Relaxed structures: TiRh2

Biaxial strain was applied to TiRh2 in the (001) plane. Positive strain is tensile. The atoms and the rest of the lattice relaxed, so that the only stress is the imposed one.

TiRh2 (Cmmm), relaxed in BEEF-vdW (VASP):
{"group": "Cmmm", "cell": {"a": 3.887, "b": 12.035, "c": 3.763}, "sites": [["Rh", "2a", 0, 0, 0], ["Rh", "2c", 0, 0.5, 0.5], ["Rh", "4j", 0, 0.1673, 0.5], ["Ti", "4i", 0, 0.3468, 0]]}

TiRh2 (Cmmm), relaxed in LDA (VASP):
{"group": "Cmmm", "cell": {"a": 3.79, "b": 11.747, "c": 3.689}, "sites": [["Rh", "2a", 0, 0, 0], ["Rh", "2c", 0, 0.5, 0.5], ["Rh", "4j", 0, 0.1667, 0.5], ["Ti", "4i", 0, 0.3464, 0]]}

TiRh2 (Cmmm), relaxed in r2SCAN+SOC (our DFT code):
{"group": "Cmmm", "cell": {"a": 3.843, "b": 11.92, "c": 3.728}, "sites": [["Rh", "2a", 0, 0, 0], ["Rh", "2c", 0, 0.5, 0.5], ["Rh", "4j", 0, 0.1668, 0.5], ["Ti", "4i", 0, 0.3471, 0]]}

TiRh2 (Cmmm), relaxed in HISS (our DFT code):
{"group": "Cmmm", "cell": {"a": 3.84, "b": 11.798, "c": 3.689}, "sites": [["Rh", "2a", 0, 0, 0], ["Rh", "2c", 0, 0.5, 0.5], ["Rh", "4j", 0, 0.1673, 0.5], ["Ti", "4i", 0, 0.3484, 0]]}

TiRh2 (Cmmm), relaxed in BLYP (SIESTA):
{"group": "Cmmm", "cell": {"a": 3.938, "b": 12.216, "c": 3.802}, "sites": [["Rh", "2a", 0, 0, 0], ["Rh", "2c", 0, 0.5, 0.5], ["Rh", "4j", 0, 0.168, 0.5], ["Ti", "4i", 0, 0.3479, 0]]}

TiRh2 (Cmmm), -0.5% biaxial strain in the (001) plane, relaxed in r2SCAN (our DFT code):
{"group": "Cmmm", "cell": {"a": 3.824, "b": 11.86, "c": 3.746}, "sites": [["Rh", "2a", 0, 0, 0], ["Rh", "2c", 0, 0.5, 0.5], ["Rh", "4j", 0, 0.1667, 0.5], ["Ti", "4i", 0, 0.3471, 0]]}

TiRh2 (Cmmm), -0.5% biaxial strain in the (001) plane, relaxed in PBEsol (our DFT code):
{"group": "Cmmm", "cell": {"a": 3.801, "b": 11.773, "c": 3.733}, "sites": [["Rh", "2a", 0, 0, 0], ["Rh", "2c", 0, 0.5, 0.5], ["Rh", "4j", 0, 0.1665, 0.5], ["Ti", "4i", 0, 0.3465, 0]]}

TiRh2 (Cmmm), -0.5% biaxial strain in the (001) plane, relaxed in BEEF-vdW (VASP):
{"group": "Cmmm", "cell": {"a": 3.868, "b": 11.974, "c": 3.782}, "sites": [["Rh", "2a", 0, 0, 0], ["Rh", "2c", 0, 0.5, 0.5], ["Rh", "4j", 0, 0.1672, 0.5], ["Ti", "4i", 0, 0.3467, 0]]}

TiRh2 (Cmmm), -0.5% biaxial strain in the (001) plane, relaxed in r2SCAN+SOC (our DFT code):
{"group": "Cmmm", "cell": {"a": 3.824, "b": 11.861, "c": 3.747}, "sites": [["Rh", "2a", 0, 0, 0], ["Rh", "2c", 0, 0.5, 0.5], ["Rh", "4j", 0, 0.1667, 0.5], ["Ti", "4i", 0, 0.347, 0]]}

TiRh2 (Cmmm), -0.5% biaxial strain in the (001) plane, relaxed in HSE06 (our DFT code):
{"group": "Cmmm", "cell": {"a": 3.824, "b": 11.776, "c": 3.727}, "sites": [["Rh", "2a", 0, 0, 0], ["Rh", "2c", 0, 0.5, 0.5], ["Rh", "4j", 0, 0.1671, 0.5], ["Ti", "4i", 0, 0.3484, 0]]}

TiRh2 (Cmmm), -0.5% biaxial strain in the (001) plane, relaxed in BLYP (SIESTA):
{"group": "Cmmm", "cell": {"a": 3.918, "b": 12.155, "c": 3.823}, "sites": [["Rh", "2a", 0, 0, 0], ["Rh", "2c", 0, 0.5, 0.5], ["Rh", "4j", 0, 0.1679, 0.5], ["Ti", "4i", 0, 0.3478, 0]]}

TiRh2 (Cmmm), +0.5% biaxial strain in the (001) plane, relaxed in r2SCAN (our DFT code):
{"group": "Cmmm", "cell": {"a": 3.863, "b": 11.979, "c": 3.708}, "sites": [["Rh", "2a", 0, 0, 0], ["Rh", "2c", 0, 0.5, 0.5], ["Rh", "4j", 0, 0.167, 0.5], ["Ti", "4i", 0, 0.3472, 0]]}

TiRh2 (Cmmm), +0.5% biaxial strain in the (001) plane, relaxed in PBEsol (our DFT code):
{"group": "Cmmm", "cell": {"a": 3.839, "b": 11.891, "c": 3.695}, "sites": [["Rh", "2a", 0, 0, 0], ["Rh", "2c", 0, 0.5, 0.5], ["Rh", "4j", 0, 0.1668, 0.5], ["Ti", "4i", 0, 0.3467, 0]]}

TiRh2 (Cmmm), +0.5% biaxial strain in the (001) plane, relaxed in BEEF-vdW (VASP):
{"group": "Cmmm", "cell": {"a": 3.906, "b": 12.095, "c": 3.744}, "sites": [["Rh", "2a", 0, 0, 0], ["Rh", "2c", 0, 0.5, 0.5], ["Rh", "4j", 0, 0.1675, 0.5], ["Ti", "4i", 0, 0.3468, 0]]}

TiRh2 (Cmmm), +0.5% biaxial strain in the (001) plane, relaxed in r2SCAN+SOC (our DFT code):
{"group": "Cmmm", "cell": {"a": 3.862, "b": 11.98, "c": 3.709}, "sites": [["Rh", "2a", 0, 0, 0], ["Rh", "2c", 0, 0.5, 0.5], ["Rh", "4j", 0, 0.167, 0.5], ["Ti", "4i", 0, 0.3471, 0]]}

TiRh2 (Cmmm), +0.5% biaxial strain in the (001) plane, relaxed in HSE06 (our DFT code):
{"group": "Cmmm", "cell": {"a": 3.862, "b": 11.894, "c": 3.69}, "sites": [["Rh", "2a", 0, 0, 0], ["Rh", "2c", 0, 0.5, 0.5], ["Rh", "4j", 0, 0.1674, 0.5], ["Ti", "4i", 0, 0.3485, 0]]}

TiRh2 (Cmmm), +0.5% biaxial strain in the (001) plane, relaxed in BLYP (SIESTA):
{"group": "Cmmm", "cell": {"a": 3.958, "b": 12.278, "c": 3.782}, "sites": [["Rh", "2a", 0, 0, 0], ["Rh", "2c", 0, 0.5, 0.5], ["Rh", "4j", 0, 0.1682, 0.5], ["Ti", "4i", 0, 0.348, 0]]}

TiRh2 (Cmmm), +1% biaxial strain in the (001) plane, relaxed in r2SCAN (our DFT code):
{"group": "Cmmm", "cell": {"a": 3.882, "b": 12.038, "c": 3.688}, "sites": [["Rh", "2a", 0, 0, 0], ["Rh", "2c", 0, 0.5, 0.5], ["Rh", "4j", 0, 0.1672, 0.5], ["Ti", "4i", 0, 0.3472, 0]]}

TiRh2 (Cmmm), +1% biaxial strain in the (001) plane, relaxed in PBEsol (our DFT code):
{"group": "Cmmm", "cell": {"a": 3.858, "b": 11.95, "c": 3.676}, "sites": [["Rh", "2a", 0, 0, 0], ["Rh", "2c", 0, 0.5, 0.5], ["Rh", "4j", 0, 0.167, 0.5], ["Ti", "4i", 0, 0.3467, 0]]}

TiRh2 (Cmmm), +1% biaxial strain in the (001) plane, relaxed in BEEF-vdW (VASP):
{"group": "Cmmm", "cell": {"a": 3.926, "b": 12.155, "c": 3.723}, "sites": [["Rh", "2a", 0, 0, 0], ["Rh", "2c", 0, 0.5, 0.5], ["Rh", "4j", 0, 0.1677, 0.5], ["Ti", "4i", 0, 0.3469, 0]]}

TiRh2 (Cmmm), +1% biaxial strain in the (001) plane, relaxed in LDA (VASP):
{"group": "Cmmm", "cell": {"a": 3.828, "b": 11.865, "c": 3.651}, "sites": [["Rh", "2a", 0, 0, 0], ["Rh", "2c", 0, 0.5, 0.5], ["Rh", "4j", 0, 0.167, 0.5], ["Ti", "4i", 0, 0.3465, 0]]}

TiRh2 (Cmmm), +1% biaxial strain in the (001) plane, relaxed in r2SCAN+SOC (our DFT code):
{"group": "Cmmm", "cell": {"a": 3.881, "b": 12.039, "c": 3.689}, "sites": [["Rh", "2a", 0, 0, 0], ["Rh", "2c", 0, 0.5, 0.5], ["Rh", "4j", 0, 0.1672, 0.5], ["Ti", "4i", 0, 0.3472, 0]]}

TiRh2 (Cmmm), +1% biaxial strain in the (001) plane, relaxed in HSE06 (our DFT code):
{"group": "Cmmm", "cell": {"a": 3.882, "b": 11.953, "c": 3.671}, "sites": [["Rh", "2a", 0, 0, 0], ["Rh", "2c", 0, 0.5, 0.5], ["Rh", "4j", 0, 0.1676, 0.5], ["Ti", "4i", 0, 0.3486, 0]]}

TiRh2 (Cmmm), +1% biaxial strain in the (001) plane, relaxed in HISS (our DFT code):
{"group": "Cmmm", "cell": {"a": 3.878, "b": 11.915, "c": 3.651}, "sites": [["Rh", "2a", 0, 0, 0], ["Rh", "2c", 0, 0.5, 0.5], ["Rh", "4j", 0, 0.1677, 0.5], ["Ti", "4i", 0, 0.3485, 0]]}

TiRh2 (Cmmm), +1% biaxial strain in the (001) plane, relaxed in BLYP (SIESTA):
{"group": "Cmmm", "cell": {"a": 3.977, "b": 12.339, "c": 3.762}, "sites": [["Rh", "2a", 0, 0, 0], ["Rh", "2c", 0, 0.5, 0.5], ["Rh", "4j", 0, 0.1685, 0.5], ["Ti", "4i", 0, 0.3481, 0]]}

TiRh2 (Cmmm), +1% biaxial strain in the (001) plane, other dimensions held, relaxed in r2SCAN (our DFT code):
{"group": "Cmmm", "cell": {"a": 3.882, "b": 12.038, "c": 3.727}, "sites": [["Rh", "2a", 0, 0, 0], ["Rh", "2c", 0, 0.5, 0.5], ["Rh", "4j", 0, 0.1669, 0.5], ["Ti", "4i", 0, 0.3476, 0]]}

TiRh2 (Cmmm), +1% biaxial strain in the (001) plane, other dimensions held, relaxed in PBEsol (our DFT code):
{"group": "Cmmm", "cell": {"a": 3.858, "b": 11.95, "c": 3.714}, "sites": [["Rh", "2a", 0, 0, 0], ["Rh", "2c", 0, 0.5, 0.5], ["Rh", "4j", 0, 0.1667, 0.5], ["Ti", "4i", 0, 0.3471, 0]]}

TiRh2 (Cmmm), +1% biaxial strain in the (001) plane, other dimensions held, relaxed in BEEF-vdW (VASP):
{"group": "Cmmm", "cell": {"a": 3.926, "b": 12.155, "c": 3.763}, "sites": [["Rh", "2a", 0, 0, 0], ["Rh", "2c", 0, 0.5, 0.5], ["Rh", "4j", 0, 0.1675, 0.5], ["Ti", "4i", 0, 0.3472, 0]]}

TiRh2 (Cmmm), +1% biaxial strain in the (001) plane, other dimensions held, relaxed in r2SCAN+SOC (our DFT code):
{"group": "Cmmm", "cell": {"a": 3.881, "b": 12.039, "c": 3.728}, "sites": [["Rh", "2a", 0, 0, 0], ["Rh", "2c", 0, 0.5, 0.5], ["Rh", "4j", 0, 0.1669, 0.5], ["Ti", "4i", 0, 0.3476, 0]]}

TiRh2 (Cmmm), +1% biaxial strain in the (001) plane, other dimensions held, relaxed in HSE06 (our DFT code):
{"group": "Cmmm", "cell": {"a": 3.882, "b": 11.953, "c": 3.709}, "sites": [["Rh", "2a", 0, 0, 0], ["Rh", "2c", 0, 0.5, 0.5], ["Rh", "4j", 0, 0.1673, 0.5], ["Ti", "4i", 0, 0.349, 0]]}

TiRh2 (Cmmm), +1% biaxial strain in the (001) plane, other dimensions held, relaxed in BLYP (SIESTA):
{"group": "Cmmm", "cell": {"a": 3.977, "b": 12.339, "c": 3.803}, "sites": [["Rh", "2a", 0, 0, 0], ["Rh", "2c", 0, 0.5, 0.5], ["Rh", "4j", 0, 0.1682, 0.5], ["Ti", "4i", 0, 0.3485, 0]]}
